Computed properties of Zr2Pd2Sn (P4/mbm)

This crystal was modelled from U2Pd2Sn (P4/mbm) by replacing U by Zr.

Method
The geometry is from PBEsol (our DFT code, 420 eV cutoff) under symmetry constraints. Single-point runs followed with the hybrid HSE06 (our DFT code). Values from r2SCAN (VASP) follow a separate relaxation.

Computing times, on virtual CPUs of a shared AMD EPYC server
Method | k-points | One run
PBEsol (our DFT code) | 5×5×9 | 40 s on 1 CPU
MS-PBEl (VASP) | 5×5×9 | not given
r2SCAN (VASP) | 5×5×9 | not given
HSE06 (our DFT code) | 5×5×9 | 65 s on 16 CPUs
One run is the wall time to compute the 10-atom cell from scratch, at fixed geometry with those k-points, plus any analysis of its bands, orbitals and charges, which differs between methods.

A machine-learned potential finds that this structure, once disturbed, distorts and gains at least 24 meV per atom. HSE06 tends to make a metal's bands too wide and its moments too large, so a GGA is often nearer to measurement. The density of states is a broadened average over interpolated bands, and can be 20% or more from the value at the Fermi level itself.

Properties
Property | Method and value
Formation energy (eV/atom) | PBEsol gives −0.746, r2SCAN gives −0.738
Volume per atom (Å³) | PBEsol gives 18.86, r2SCAN gives 19.34
Bulk modulus (GPa) | PBEsol gives 147
Density of states at E_F (states/eV per atom) | PBEsol gives 0.49, HSE06 gives 0.38, r2SCAN gives 0.46
Shear modulus (GPa) | PBEsol gives 51
Debye temperature from elasticity (K) | PBEsol gives 298
Highest phonon at Γ (cm⁻¹) | PBEsol gives 226

It has no band gap in PBEsol. It has none in HSE06 either. LDA in our DFT code has no result, as its electronic state failed the program's own checks. The machine-learned potential SevenNet-l3i5 has no result, as it relaxes the parent to another structure.

Stability
At 0 K, PBEsol finds no imaginary vibration at the zone centre.

Structure
{"space_group": "P4/mbm (No. 127)", "abc_angstrom": [7.432, 7.432, 3.414], "angles": [90, 90, 90], "sites": [["Pd", "4g", 0.3723, 0.1277, 0], ["Sn", "2a", 0, 0, 0], ["Zr", "4h", 0.1713, 0.3287, 0.5]]}